Relaxed structures: Nb2AlGa

The Al and Ga atoms of Nb2AlGa were arranged in different patterns on the sites that they share. All patterns used one cell of 16 atoms with 8 of these sites, and the atoms and the lattice relaxed.

Nb2AlGa (P2/c), relaxed in r2SCAN (VASP):
{"group": "P2/c", "cell": {"a": 5.18, "b": 5.177, "c": 10.284, "beta": 104.6}, "sites": [["Al", "4g", 0.1679, 0.1276, 0.5796], ["Ga", "4g", 0.3348, 0.3771, 0.418], ["Nb", "4g", 0.2001, 0.3723, 0.1527], ["Nb", "4g", 0.2943, 0.1232, 0.8457]]}

Nb2AlGa (P2/c), relaxed in PBEsol (VASP):
{"group": "P2/c", "cell": {"a": 5.148, "b": 5.145, "c": 10.247, "beta": 104.57}, "sites": [["Al", "4g", 0.1682, 0.1277, 0.58], ["Ga", "4g", 0.3349, 0.3774, 0.4175], ["Nb", "4g", 0.2002, 0.3723, 0.1532], ["Nb", "4g", 0.2942, 0.123, 0.8455]]}

Nb2AlGa (Fdd2), relaxed in r2SCAN (VASP):
{"group": "Fdd2", "cell": {"a": 5.176, "b": 5.177, "c": 19.875}, "sites": [["Al", "8a", 0, 0, 0.1715], ["Ga", "8a", 0, 0, 0.8411], ["Nb", "8a", 0, 0, 0.3047], ["Nb", "8a", 0, 0, 0.7083]]}

Nb2AlGa (Fdd2), relaxed in PBEsol (VASP):
{"group": "Fdd2", "cell": {"a": 5.144, "b": 5.145, "c": 19.802}, "sites": [["Al", "8a", 0, 0, 0.1717], ["Ga", "8a", 0, 0, 0.8408], ["Nb", "8a", 0, 0, 0.3047], ["Nb", "8a", 0, 0, 0.7085]]}

Nb2AlGa (F222), relaxed in r2SCAN (VASP):
{"group": "F222", "cell": {"a": 5.173, "b": 5.175, "c": 19.91}, "sites": [["Al", "8h", 0.25, 0.25, 0.0856], ["Ga", "8g", 0, 0, 0.3342], ["Nb", "8g", 0, 0, 0.2017], ["Nb", "8h", 0.25, 0.25, 0.5477]]}

Nb2AlGa (F222), relaxed in PBEsol (VASP):
{"group": "F222", "cell": {"a": 5.141, "b": 5.143, "c": 19.839}, "sites": [["Al", "8h", 0.25, 0.25, 0.0854], ["Ga", "8g", 0, 0, 0.3339], ["Nb", "8g", 0, 0, 0.2018], ["Nb", "8h", 0.25, 0.25, 0.5476]]}

Nb2AlGa (C2/c), relaxed in r2SCAN (VASP):
{"group": "C2/c", "cell": {"a": 5.177, "b": 19.919, "c": 3.624, "beta": 134.41}, "sites": [["Al", "4e", 0, 0.2093, 0.75], ["Ga", "4e", 0, 0.4596, 0.25], ["Nb", "4e", 0, 0.076, 0.75], ["Nb", "4e", 0, 0.3273, 0.25]]}

Nb2AlGa (C2/c), relaxed in PBEsol (VASP):
{"group": "C2/c", "cell": {"a": 5.146, "b": 19.85, "c": 3.599, "beta": 134.36}, "sites": [["Al", "4e", 0, 0.209, 0.75], ["Ga", "4e", 0, 0.4594, 0.25], ["Nb", "4e", 0, 0.0759, 0.75], ["Nb", "4e", 0, 0.3277, 0.25]]}
